Relaxed structures: SiBi4Se7

In SiBi4Se7, every Bi atom was replaced by P or Sb. Each began in the structure of SiBi4Se7, and the atoms and the lattice relaxed within its symmetry.

SiBi4Se7 (P-3m1), relaxed in LDA (GPAW):
{"group": "P-3m1", "cell": {"a": 4.044, "c": 21.751}, "sites": [["Bi", "2d", "1/3", "2/3", 0.1558], ["Bi", "2d", "1/3", "2/3", 0.4117], ["Se", "1b", 0, 0, 0.5], ["Se", "2c", 0, 0, 0.2293], ["Se", "2d", "1/3", "2/3", 0.6618], ["Se", "2d", "1/3", "2/3", 0.9341], ["Si", "1a", 0, 0, 0]]}

SiBi4Se7 (P-3m1), relaxed in BEEF-vdW (VASP):
{"group": "P-3m1", "cell": {"a": 4.17, "c": 24.113}, "sites": [["Bi", "2d", "1/3", "2/3", 0.1463], ["Bi", "2d", "1/3", "2/3", 0.4174], ["Se", "1b", 0, 0, 0.5], ["Se", "2c", 0, 0, 0.2124], ["Se", "2d", "1/3", "2/3", 0.6487], ["Se", "2d", "1/3", "2/3", 0.938], ["Si", "1a", 0, 0, 0]]}

SiBi4Se7 (P-3m1), relaxed in optB88-vdW (CP2K):
{"group": "P-3m1", "cell": {"a": 4.183, "c": 22.742}, "sites": [["Bi", "2d", "1/3", "2/3", 0.1548], ["Bi", "2d", "1/3", "2/3", 0.4129], ["Se", "1b", 0, 0, 0.5], ["Se", "2c", 0, 0, 0.2256], ["Se", "2d", "1/3", "2/3", 0.658], ["Se", "2d", "1/3", "2/3", 0.9343], ["Si", "1a", 0, 0, 0]]}

SiP4Se7 (P-3m1), relaxed in rVV10 (our DFT code):
{"group": "P-3m1", "cell": {"a": 3.751, "c": 21.44}, "sites": [["P", "2d", "1/3", "2/3", 0.1578], ["P", "2d", "1/3", "2/3", 0.4207], ["Se", "1b", 0, 0, 0.5], ["Se", "2c", 0, 0, 0.2229], ["Se", "2d", "1/3", "2/3", 0.6455], ["Se", "2d", "1/3", "2/3", 0.9249], ["Si", "1a", 0, 0, 0]]}

SiP4Se7 (P-3m1), relaxed in LDA (GPAW):
{"group": "P-3m1", "cell": {"a": 3.623, "c": 20.578}, "sites": [["P", "2d", "1/3", "2/3", 0.1574], ["P", "2d", "1/3", "2/3", 0.4214], ["Se", "1b", 0, 0, 0.5], ["Se", "2c", 0, 0, 0.2246], ["Se", "2d", "1/3", "2/3", 0.6466], ["Se", "2d", "1/3", "2/3", 0.9241], ["Si", "1a", 0, 0, 0]]}

SiP4Se7 (P-3m1), relaxed in BEEF-vdW (VASP):
{"group": "P-3m1", "cell": {"a": 3.701, "c": 22.373}, "sites": [["P", "2d", "1/3", "2/3", 0.1495], ["P", "2d", "1/3", "2/3", 0.425], ["Se", "1b", 0, 0, 0.5], ["Se", "2c", 0, 0, 0.2116], ["Se", "2d", "1/3", "2/3", 0.6382], ["Se", "2d", "1/3", "2/3", 0.9288], ["Si", "1a", 0, 0, 0]]}

SiP4Se7 (P-3m1), relaxed in optB88-vdW (CP2K):
{"group": "P-3m1", "cell": {"a": 3.731, "c": 21.554}, "sites": [["P", "2d", "1/3", "2/3", 0.1557], ["P", "2d", "1/3", "2/3", 0.4218], ["Se", "1b", 0, 0, 0.5], ["Se", "2c", 0, 0, 0.2208], ["Se", "2d", "1/3", "2/3", 0.6443], ["Se", "2d", "1/3", "2/3", 0.9257], ["Si", "1a", 0, 0, 0]]}

SiSb4Se7 (P-3m1), relaxed in r2SCAN+rVV10 (our DFT code):
{"group": "P-3m1", "cell": {"a": 3.994, "c": 22.49}, "sites": [["Sb", "2d", "1/3", "2/3", 0.1522], ["Sb", "2d", "1/3", "2/3", 0.416], ["Se", "1b", 0, 0, 0.5], ["Se", "2c", 0, 0, 0.2215], ["Se", "2d", "1/3", "2/3", 0.6535], ["Se", "2d", "1/3", "2/3", 0.9335], ["Si", "1a", 0, 0, 0]]}

SiSb4Se7 (P-3m1), relaxed in rVV10 (our DFT code):
{"group": "P-3m1", "cell": {"a": 4.092, "c": 22.377}, "sites": [["Sb", "2d", "1/3", "2/3", 0.1562], ["Sb", "2d", "1/3", "2/3", 0.414], ["Se", "1b", 0, 0, 0.5], ["Se", "2c", 0, 0, 0.2268], ["Se", "2d", "1/3", "2/3", 0.6569], ["Se", "2d", "1/3", "2/3", 0.9315], ["Si", "1a", 0, 0, 0]]}

SiSb4Se7 (P-3m1), relaxed in LDA (GPAW):
{"group": "P-3m1", "cell": {"a": 3.951, "c": 21.468}, "sites": [["Sb", "2d", "1/3", "2/3", 0.1562], ["Sb", "2d", "1/3", "2/3", 0.4135], ["Se", "1b", 0, 0, 0.5], ["Se", "2c", 0, 0, 0.2292], ["Se", "2d", "1/3", "2/3", 0.6597], ["Se", "2d", "1/3", "2/3", 0.9319], ["Si", "1a", 0, 0, 0]]}

SiSb4Se7 (P-3m1), relaxed in BEEF-vdW (VASP):
{"group": "P-3m1", "cell": {"a": 4.064, "c": 23.764}, "sites": [["Sb", "2d", "1/3", "2/3", 0.1466], ["Sb", "2d", "1/3", "2/3", 0.419], ["Se", "1b", 0, 0, 0.5], ["Se", "2c", 0, 0, 0.2127], ["Se", "2d", "1/3", "2/3", 0.6473], ["Se", "2d", "1/3", "2/3", 0.9361], ["Si", "1a", 0, 0, 0]]}

SiSb4Se7 (P-3m1), relaxed in optB88-vdW (CP2K):
{"group": "P-3m1", "cell": {"a": 4.088, "c": 22.493}, "sites": [["Sb", "2d", "1/3", "2/3", 0.1549], ["Sb", "2d", "1/3", "2/3", 0.4145], ["Se", "1b", 0, 0, 0.5], ["Se", "2c", 0, 0, 0.2255], ["Se", "2d", "1/3", "2/3", 0.6563], ["Se", "2d", "1/3", "2/3", 0.9326], ["Si", "1a", 0, 0, 0]]}

SiSb4Se7 (P-3m1), held on the lattice of SiBi4Se7, relaxed in r2SCAN+rVV10 (our DFT code):
{"group": "P-3m1", "cell": {"a": 4.092, "c": 22.764}, "sites": [["Sb", "2d", "1/3", "2/3", 0.1493], ["Sb", "2d", "1/3", "2/3", 0.4178], ["Se", "1b", 0, 0, 0.5], ["Se", "2c", 0, 0, 0.2161], ["Se", "2d", "1/3", "2/3", 0.6493], ["Se", "2d", "1/3", "2/3", 0.9344], ["Si", "1a", 0, 0, 0]]}

SiSb4Se7 (P-3m1), held on the lattice of SiBi4Se7, relaxed in rVV10 (our DFT code):
{"group": "P-3m1", "cell": {"a": 4.182, "c": 22.618}, "sites": [["Sb", "2d", "1/3", "2/3", 0.1545], ["Sb", "2d", "1/3", "2/3", 0.4153], ["Se", "1b", 0, 0, 0.5], ["Se", "2c", 0, 0, 0.2231], ["Se", "2d", "1/3", "2/3", 0.6536], ["Se", "2d", "1/3", "2/3", 0.932], ["Si", "1a", 0, 0, 0]]}

SiSb4Se7 (P-3m1), held on the lattice of SiBi4Se7, relaxed in LDA (GPAW):
{"group": "P-3m1", "cell": {"a": 4.044, "c": 21.75}, "sites": [["Sb", "2d", "1/3", "2/3", 0.1538], ["Sb", "2d", "1/3", "2/3", 0.4152], ["Se", "1b", 0, 0, 0.5], ["Se", "2c", 0, 0, 0.2244], ["Se", "2d", "1/3", "2/3", 0.6555], ["Se", "2d", "1/3", "2/3", 0.9324], ["Si", "1a", 0, 0, 0]]}

SiSb4Se7 (P-3m1), held on the lattice of SiBi4Se7, relaxed in BEEF-vdW (VASP):
{"group": "P-3m1", "cell": {"a": 4.169, "c": 24.097}, "sites": [["Sb", "2d", "1/3", "2/3", 0.1429], ["Sb", "2d", "1/3", "2/3", 0.4213], ["Se", "1b", 0, 0, 0.5], ["Se", "2c", 0, 0, 0.2062], ["Se", "2d", "1/3", "2/3", 0.6424], ["Se", "2d", "1/3", "2/3", 0.9375], ["Si", "1a", 0, 0, 0]]}

SiSb4Se7 (P-3m1), held on the lattice of SiBi4Se7, relaxed in optB88-vdW (CP2K):
{"group": "P-3m1", "cell": {"a": 4.183, "c": 22.744}, "sites": [["Sb", "2d", "1/3", "2/3", 0.1528], ["Sb", "2d", "1/3", "2/3", 0.4159], ["Se", "1b", 0, 0, 0.5], ["Se", "2c", 0, 0, 0.2212], ["Se", "2d", "1/3", "2/3", 0.6528], ["Se", "2d", "1/3", "2/3", 0.9332], ["Si", "1a", 0, 0, 0]]}
